Relaxed structures: HfTiC2

Films of HfTiC2 with (11-20) faces were cut to different thicknesses. Each has the bulk's composition, and bare surfaces. Indices refer to the conventional cell of the ordered crystal (R-3m). On the cubic axes of the simpler crystal in which Ti and Hf aren't told apart, (11-20) is of the type {110}. The in-plane lattice was held at the bulk's, and all atoms relaxed.

HfTiC2 (R-3m), relaxed in LDA (VASP):
{"group": "R-3m", "cell": {"a": 3.139, "c": 15.297}, "sites": [["C", "6c", 0, 0, 0.2456], ["Hf", "3a", 0, 0, 0], ["Ti", "3b", 0, 0, 0.5]]}

The (11-20) surface of HfTiC2 (R-3m), 4.7 Å film, relaxed in LDA (VASP):
12
Lattice="5.4115 0 0 -1.8205 5.1225 0 0 0 16.1387" pbc="T T F"
C 1.006 1.277 6.537
Hf -0.91 2.561 6.544
C 2.585 3.846 6.537
Ti 2.706 0 6.685
Hf 0 0 8.069
C 3.584 1.311 8.069
Ti 1.796 2.561 8.069
C 0.007 3.811 8.069
Ti 2.706 0 9.453
C 1.006 1.277 9.602
Hf -0.91 2.561 9.595
C 2.585 3.846 9.602

The (11-20) surface of HfTiC2 (R-3m), 6.3 Å film, relaxed in LDA (VASP):
16
Lattice="5.4115 0 0 -1.8205 5.1225 0 0 0 17.708" pbc="T T F"
Hf -0.91 2.561 6.544
C 1.016 1.27 6.595
C 2.575 3.853 6.595
Ti 2.706 0 6.749
Ti 1.796 2.561 7.93
Hf 0 0 8.013
C 3.581 1.309 7.981
C 0.01 3.814 7.981
C 0.92 1.253 9.727
Hf -0.91 2.561 9.695
C 2.671 3.87 9.727
Ti 2.706 0 9.778
Ti 1.796 2.561 10.959
C 3.485 1.291 11.113
C 0.106 3.831 11.113
Hf 0 0 11.165

The (11-20) surface of HfTiC2 (R-3m), 7.8 Å film, relaxed in LDA (VASP):
20
Lattice="5.4115 0 0 -1.8205 5.1225 0 0 0 19.2774" pbc="T T F"
C 1.017 1.281 6.539
C 2.574 3.842 6.539
Hf -0.91 2.561 6.554
Ti 2.706 0 6.715
Hf 0 0 8.046
C 3.568 1.288 8.018
C 0.023 3.835 8.018
Ti 1.796 2.561 8.054
Ti 2.706 0 9.639
C 0.958 1.29 9.639
Hf -0.91 2.561 9.639
C 2.633 3.832 9.639
Hf 0 0 11.232
Ti 1.796 2.561 11.224
C 3.568 1.288 11.259
C 0.023 3.835 11.259
Ti 2.706 0 12.562
C 1.017 1.281 12.739
Hf -0.91 2.561 12.723
C 2.574 3.842 12.739

The (11-20) surface of HfTiC2 (R-3m), 9.4 Å film, relaxed in LDA (VASP):
24
Lattice="5.4115 0 0 -1.8205 5.1225 0 0 0 20.8467" pbc="T T F"
C 1.025 1.27 6.56
Hf -0.91 2.561 6.556
C 2.566 3.853 6.56
Ti 2.706 0 6.736
Hf 0 0 8.033
C 3.576 1.298 8.009
Ti 1.796 2.561 8.025
C 0.015 3.824 8.009
Ti 2.706 0 9.722
C 0.963 1.299 9.655
Hf -0.91 2.561 9.659
C 2.628 3.823 9.655
Ti 1.796 2.561 11.125
Hf 0 0 11.187
C 3.538 1.262 11.191
C 0.053 3.86 11.191
Ti 2.706 0 12.822
C 0.925 1.263 12.838
Hf -0.91 2.561 12.813
C 2.666 3.86 12.838
Ti 1.796 2.561 14.11
Hf 0 0 14.291
C 3.476 1.292 14.286
C 0.115 3.831 14.286
